Trigonal CaBAsO5 from first principles

This crystal was modelled from CaBPO5 (P3121) by replacing P by As.

VASP relaxed the cell in r2SCAN, with PBE PAW potentials (B, O, Ca_sv, As), a 520 eV cutoff, Gaussian smearing of 0.02 eV. That geometry also served for the hybrid HSE06 (VASP). A copy was also relaxed with PBEsol (VASP) and the machine-learned potential SevenNet-l3i5.

Computing times, on virtual CPUs of a shared Intel Xeon server
Method | k-points | One run
r2SCAN (VASP) | 4×4×3 | 4.2 min on 2 CPUs
PBEsol (VASP) | 4×4×3 | 3.9 min on 1 CPU
LAK (VASP) | 4×4×3 | 4.9 min on 2 CPUs
mTASK (VASP) | 4×4×3 | 20 min on 2 CPUs
r2SCAN0 (VASP) | 2×2×2 | 3 min on 16 CPUs
HSE06 (VASP) | 2×2×2 | 2.9 min on 16 CPUs
HSE06+BSE (VASP) | 4×4×3 | 31 min on 16 CPUs
SevenNet-l3i5 | n/a | 1.9 s on 1 CPU
One run is the wall time to compute the 24-atom cell from scratch, at fixed geometry with those k-points, plus any analysis of its bands, orbitals and charges, which differs between methods. The time of a method with +BSE in its name includes its semilocal bands and screening, but not the run whose gap it borrows.

A machine-learned potential finds that this structure, once disturbed, distorts and gains at least 10 meV per atom.

data_CaBAsO5
_symmetry_space_group_name_H-M 'P3121'
_symmetry_Int_Tables_number 152
_cell_length_a 6.82
_cell_length_b 6.82
_cell_length_c 6.893
_cell_angle_alpha 90
_cell_angle_beta 90
_cell_angle_gamma 120
loop_
_atom_site_label
_atom_site_fract_x
_atom_site_fract_y
_atom_site_fract_z
B1 0.1034 0.1034 0
O1 0 0.9659 0.1667
O2 0.1443 0.6164 0.3373
O3 0.1605 0.3495 0.0245
As1 0 0.4248 0.1667
Ca1 0.4069 0 0.3333

B has 4 O at 1.43 to 1.53 Å; As has 4 O at 1.67 to 1.73 Å.

Property | r2SCAN | HSE06 | PBEsol | SevenNet-l3i5
Band gap (eV) | 3.90 | 5.17 | 2.95 | n/a
Formation energy (eV/atom) | −2.389 | n/a | −2.258 | −2.161
Volume per atom (Å³) | 11.57 | n/a | 11.54 | 12.01
Harmonic-mean electron mass (m_e) | 0.544 | n/a | 0.535 | n/a

In r2SCAN the gap is direct; the valence edge is mainly O p; the conduction edge is mainly O p, O s and As s. mTASK in the program VASP disagrees on the harmonic-mean electron mass, giving 0.700 m_e. Excitons were added by the Bethe-Salpeter equation (HSE06+BSE, in VASP), on r2SCAN bands moved rigidly to the gap of HSE06. The equation's k-mesh and limited bands can put its refractive index 5% off, or 10% near the absorption edge. HSE06's gap is often 1 to 3 eV too narrow in a wide-gap crystal, and about 1 eV in a thin film, which puts the excitons too low by as much, and an index up to 15% too high. In HSE06+BSE, the mean refractive index at 589 nm is 1.78.

At 0 K, SevenNet-l3i5 finds it unstable against strain.